Tetragonal Pt8CuAg from first principles

Pt8CuAg was built from Pt4Cu (I4/m) by replacing 50% of the Cu by Ag in an ordered pattern.

r2SCAN: meta-GGA DFT (our DFT code), gave the structure
HSE06: hybrid DFT (our DFT code), relaxed for itself
PBEsol: plane-wave DFT (our DFT code), relaxed for itself

Computing times, on virtual CPUs of a shared Intel Xeon server
Method | k-points | One run
r2SCAN (our DFT code) | 8×5×5 | 1.9 min on 1 CPU
PBEsol (our DFT code) | 8×5×5 | 85 s on 1 CPU
v2-sregTM (VASP) | 8×5×5 | not given
r2SCAN+SOC (our DFT code) | 8×5×5 | 2.6 min on 2 CPUs
HSE06 (our DFT code) | 8×5×5 | 76 s on 8 CPUs
One run is the wall time to compute the 10-atom cell from scratch, at fixed geometry with those k-points, plus any analysis of its bands, orbitals and charges, which differs between methods.

HSE06 tends to make a metal's bands too wide and its moments too large, so a GGA is often nearer to measurement. The density of states is a broadened average over interpolated bands, and can be 20% or more from the value at the Fermi level itself. The k-mesh alone can make changes of about 3% in the density of states, so its trend here is hardly resolved.

The crystal is tetragonal (P4/m). Its primitive cell in POSCAR format:
Pt8CuAg
1.0
0 0 -3.9021
0 6.2225 0
6.2225 0 0
Ag Cu Pt
1 1 8
Direct
0 0 0
0.5 0.5 0.5
0 0.2034 0.4009
0.5 0.6934 0.8882
0.5 0.3066 0.1118
0 0.7966 0.5991
0 0.5991 0.2034
0.5 0.1118 0.6934
0.5 0.8882 0.3066
0 0.4009 0.7966

Formation energy (eV/atom): r2SCAN gives −0.033, HSE06 gives −0.055, PBEsol gives −0.015
Volume per atom (Å³): r2SCAN gives 15.11, HSE06 gives 15.07, PBEsol gives 14.82
Bulk modulus (GPa): r2SCAN gives 238, PBEsol gives 255
Density of states within 0.4 eV of E_F (states/eV per atom): r2SCAN gives 1.05, HSE06 gives 0.63, PBEsol gives 1.12
Shear modulus (GPa): r2SCAN gives 58, PBEsol gives 67
Debye temperature from elasticity (K): r2SCAN gives 237, PBEsol gives 254

It has no band gap in r2SCAN, and the states at the Fermi level are mainly Pt d. It has none in HSE06 either.

At 0 K, PBEsol finds no imaginary vibration at the zone centre.